Relaxed structures: SrCuNiP2

In SrCuNiP2, one Ni atom in 5 was replaced by Co, Zn or Ag. All runs used one cell of 25 atoms, in which the atoms and the lattice relaxed.

SrCuNiP2 (I-4m2), relaxed in PBEsol:
{"group": "I-4m2", "cell": {"a": 4.003, "c": 9.577}, "sites": [["Cu", "2c", 0, 0.5, 0.25], ["Ni", "2d", 0, 0.5, 0.75], ["P", "4e", 0, 0, 0.3746], ["Sr", "2a", 0, 0, 0]]}

SrCuNiP2 (I-4m2), relaxed in r2SCAN+rVV10:
{"group": "I-4m2", "cell": {"a": 4.029, "c": 9.633}, "sites": [["Cu", "2c", 0, 0.5, 0.25], ["Ni", "2d", 0, 0.5, 0.75], ["P", "4e", 0, 0, 0.3741], ["Sr", "2a", 0, 0, 0]]}

SrCuNiP2 (I-4m2), relaxed in HSE06:
{"group": "I-4m2", "cell": {"a": 4.063, "c": 9.53}, "sites": [["Cu", "2c", 0, 0.5, 0.25], ["Ni", "2d", 0, 0.5, 0.75], ["P", "4e", 0, 0, 0.378], ["Sr", "2a", 0, 0, 0]]}

Co substituting for Ni in SrCuNiP2 (I-4m2), 1 in 5, relaxed in r2SCAN:
{"group": "I-4", "cell": {"a": 9.013, "c": 9.77}, "sites": [["Co", "2b", 0, 0, 0.5], ["Cu", "2a", 0, 0, 0], ["Cu", "8g", 0.1003, 0.2989, 0.4988], ["Ni", "8g", 0.1044, 0.3012, 0.0006], ["P", "4f", 0, 0.5, 0.6203], ["P", "8g", 0.0975, 0.8052, 0.3802], ["P", "8g", 0.0984, 0.7994, 0.1231], ["Sr", "2c", 0, 0.5, 0.25], ["Sr", "8g", 0.1004, 0.7982, 0.752]]}

Co substituting for Ni in SrCuNiP2 (I-4m2), 1 in 5, relaxed in PBEsol:
{"group": "I-4", "cell": {"a": 8.933, "c": 9.608}, "sites": [["Co", "2b", 0, 0, 0.5], ["Cu", "2a", 0, 0, 0], ["Cu", "8g", 0.1, 0.299, 0.4993], ["Ni", "8g", 0.1034, 0.3011, 0.0003], ["P", "4f", 0, 0.5, 0.6235], ["P", "8g", 0.0978, 0.8045, 0.3777], ["P", "8g", 0.0988, 0.7994, 0.1249], ["Sr", "2c", 0, 0.5, 0.25], ["Sr", "8g", 0.1005, 0.7988, 0.7517]]}

Co substituting for Ni in SrCuNiP2 (I-4m2), 1 in 5, relaxed in r2SCAN+rVV10:
{"group": "I-4", "cell": {"a": 8.984, "c": 9.698}, "sites": [["Co", "2b", 0, 0, 0.5], ["Cu", "2a", 0, 0, 0], ["Cu", "8g", 0.1002, 0.2989, 0.4989], ["Ni", "8g", 0.1044, 0.3011, 0.0006], ["P", "4f", 0, 0.5, 0.6215], ["P", "8g", 0.0976, 0.805, 0.379], ["P", "8g", 0.0985, 0.7993, 0.124], ["Sr", "2c", 0, 0.5, 0.25], ["Sr", "8g", 0.1004, 0.7983, 0.752]]}

Co substituting for Ni in SrCuNiP2 (I-4m2), 1 in 5, relaxed in HSE06:
{"group": "I-4", "cell": {"a": 9.063, "c": 9.562}, "sites": [["Co", "2b", 0, 0, 0.5], ["Cu", "2a", 0, 0, 0], ["Cu", "8g", 0.1005, 0.3003, 0.4984], ["Ni", "8g", 0.1069, 0.3035, 0.9998], ["P", "4f", 0, 0.5, 0.6262], ["P", "8g", 0.0962, 0.808, 0.3754], ["P", "8g", 0.0981, 0.7999, 0.1292], ["Sr", "2c", 0, 0.5, 0.25], ["Sr", "8g", 0.1009, 0.7974, 0.7532]]}

Zn substituting for Ni in SrCuNiP2 (I-4m2), 1 in 5, relaxed in r2SCAN:
{"group": "I-4", "cell": {"a": 9.102, "c": 9.755}, "sites": [["Cu", "2a", 0, 0, 0], ["Cu", "8g", 0.0993, 0.3045, 0.5003], ["Ni", "8g", 0.0975, 0.3003, 0.9982], ["P", "4f", 0, 0.5, 0.6266], ["P", "8g", 0.101, 0.8007, 0.1197], ["P", "8g", 0.1041, 0.7923, 0.3718], ["Sr", "2c", 0, 0.5, 0.25], ["Sr", "8g", 0.0998, 0.7997, 0.7515], ["Zn", "2b", 0, 0, 0.5]]}

Zn substituting for Ni in SrCuNiP2 (I-4m2), 1 in 5, relaxed in PBEsol:
{"group": "I-4", "cell": {"a": 9.01, "c": 9.638}, "sites": [["Cu", "2a", 0, 0, 0], ["Cu", "8g", 0.0993, 0.3031, 0.5005], ["Ni", "8g", 0.0976, 0.3002, 0.9986], ["P", "4f", 0, 0.5, 0.6269], ["P", "8g", 0.101, 0.8005, 0.1211], ["P", "8g", 0.1045, 0.7916, 0.3705], ["Sr", "2c", 0, 0.5, 0.25], ["Sr", "8g", 0.0994, 0.7997, 0.7513], ["Zn", "2b", 0, 0, 0.5]]}

Zn substituting for Ni in SrCuNiP2 (I-4m2), 1 in 5, relaxed in r2SCAN+rVV10:
{"group": "I-4", "cell": {"a": 9.069, "c": 9.704}, "sites": [["Cu", "2a", 0, 0, 0], ["Cu", "8g", 0.0994, 0.3041, 0.5003], ["Ni", "8g", 0.0978, 0.3004, 0.9984], ["P", "4f", 0, 0.5, 0.6267], ["P", "8g", 0.1009, 0.8006, 0.1204], ["P", "8g", 0.1041, 0.7924, 0.3713], ["Sr", "2c", 0, 0.5, 0.25], ["Sr", "8g", 0.0996, 0.7996, 0.7515], ["Zn", "2b", 0, 0, 0.5]]}

Zn substituting for Ni in SrCuNiP2 (I-4m2), 1 in 5, relaxed in HSE06:
{"group": "I-4", "cell": {"a": 9.152, "c": 9.612}, "sites": [["Cu", "2a", 0, 0, 0], ["Cu", "8g", 0.0994, 0.3042, 0.4994], ["Ni", "8g", 0.0985, 0.3007, 0.9985], ["P", "4f", 0, 0.5, 0.6292], ["P", "8g", 0.1009, 0.8008, 0.124], ["P", "8g", 0.1042, 0.7925, 0.3679], ["Sr", "2c", 0, 0.5, 0.25], ["Sr", "8g", 0.0997, 0.7986, 0.7529], ["Zn", "2b", 0, 0, 0.5]]}

Ag substituting for Ni in SrCuNiP2 (I-4m2), 1 in 5, relaxed in r2SCAN:
{"group": "I-4", "cell": {"a": 9.15, "c": 9.719}, "sites": [["Ag", "2b", 0, 0, 0.5], ["Cu", "2a", 0, 0, 0], ["Cu", "8g", 0.0992, 0.3037, 0.5008], ["Ni", "8g", 0.0912, 0.2975, 0.9988], ["P", "4f", 0, 0.5, 0.6259], ["P", "8g", 0.1042, 0.801, 0.1207], ["P", "8g", 0.1086, 0.7841, 0.3674], ["Sr", "2c", 0, 0.5, 0.25], ["Sr", "8g", 0.0985, 0.8006, 0.7499]]}

Ag substituting for Ni in SrCuNiP2 (I-4m2), 1 in 5, relaxed in PBEsol:
{"group": "I-4", "cell": {"a": 9.05, "c": 9.629}, "sites": [["Ag", "2b", 0, 0, 0.5], ["Cu", "2a", 0, 0, 0], ["Cu", "8g", 0.0988, 0.3026, 0.5007], ["Ni", "8g", 0.0922, 0.2985, 0.9989], ["P", "4f", 0, 0.5, 0.6264], ["P", "8g", 0.104, 0.8007, 0.1213], ["P", "8g", 0.1084, 0.7846, 0.3677], ["Sr", "2c", 0, 0.5, 0.25], ["Sr", "8g", 0.0986, 0.8006, 0.7504]]}

Ag substituting for Ni in SrCuNiP2 (I-4m2), 1 in 5, relaxed in r2SCAN+rVV10:
{"group": "I-4", "cell": {"a": 9.114, "c": 9.676}, "sites": [["Ag", "2b", 0, 0, 0.5], ["Cu", "2a", 0, 0, 0], ["Cu", "8g", 0.0991, 0.3034, 0.5008], ["Ni", "8g", 0.0914, 0.2978, 0.9988], ["P", "4f", 0, 0.5, 0.6263], ["P", "8g", 0.1042, 0.8009, 0.121], ["P", "8g", 0.1085, 0.7842, 0.3673], ["Sr", "2c", 0, 0.5, 0.25], ["Sr", "8g", 0.0985, 0.8007, 0.7499]]}

Ag substituting for Ni in SrCuNiP2 (I-4m2), 1 in 5, relaxed in HSE06:
{"group": "I-4", "cell": {"a": 9.185, "c": 9.62}, "sites": [["Ag", "2b", 0, 0, 0.5], ["Cu", "2a", 0, 0, 0], ["Cu", "8g", 0.0987, 0.3033, 0.5006], ["Ni", "8g", 0.0918, 0.2974, 0.9986], ["P", "4f", 0, 0.5, 0.6296], ["P", "8g", 0.104, 0.8006, 0.1233], ["P", "8g", 0.1083, 0.7847, 0.3642], ["Sr", "2c", 0, 0.5, 0.25], ["Sr", "8g", 0.0987, 0.8003, 0.751]]}
